Trigonal PbCd3Te4 from first principles

The starting structure is that of CdTe (F-43m), with 1/4 of the Cd replaced by Pb in one ordered arrangement.

Method
We optimised the atoms and lattice with plane-wave PBEsol in VASP, keeping the symmetry. We then ran revTPSS (VASP) and LDA (Quantum ESPRESSO) on the result. For comparison we relaxed it with the machine-learned potential SevenNet-0.

Computing times, on virtual CPUs of a shared server
Method | k-points | One run
PBEsol (VASP) | 6×6×6 | not given
LDA (Quantum ESPRESSO) | 6×6×6 | 9.4 min on 2 CPUs
revTPSS (VASP) | 6×6×6 | not given
SevenNet-0 | n/a | under 1 s on 1 CPU
One run is the wall time to compute the 8-atom cell from scratch, at fixed geometry with those k-points, plus any analysis of its bands, orbitals and charges, which differs between methods.

A machine-learned potential finds that this structure, once disturbed, distorts and gains at least 38 meV per atom. Spin-orbit coupling is left out of the properties listed below, though the crystal holds Pb and Te. In PBEsol, the valence edge lies off the points of symmetry and was only roughly located, which at times puts the hole mass 10% or more off.

Structure
data_PbCd3Te4
_symmetry_space_group_name_H-M 'R3m'
_symmetry_Int_Tables_number 160
_cell_length_a 4.612
_cell_length_b 4.612
_cell_length_c 48.067
_cell_angle_alpha 90
_cell_angle_beta 90
_cell_angle_gamma 120
loop_
_atom_site_label
_atom_site_fract_x
_atom_site_fract_y
_atom_site_fract_z
Cd1 0 0 0.9939
Cd2 0 0 0.2497
Cd3 0 0 0.5057
Te1 0 0 0.9349
Te2 0 0 0.1906
Te3 0 0 0.4465
Te4 0 0 0.6801
Pb1 0 0 0.7485

Cd has 4 Te at 2.80 to 2.84 Å.

Stability
At 0 K, SevenNet-0 finds no imaginary vibration in a supercell of 32 atoms.

Properties
Band gap (eV): PBEsol gives 0.91, revTPSS gives 1.14, LDA gives 0.80
Formation energy (eV/atom): PBEsol gives −0.293, SevenNet-0 gives −0.445
Volume per atom (Å³): PBEsol gives 36.89, SevenNet-0 gives 38.81
Bulk modulus (GPa): SevenNet-0 gives 32
Harmonic-mean electron mass (m_e): PBEsol gives 0.157
Harmonic-mean hole mass (m_e): PBEsol gives 0.54

In PBEsol the gap is indirect; the valence edge is mainly Te p.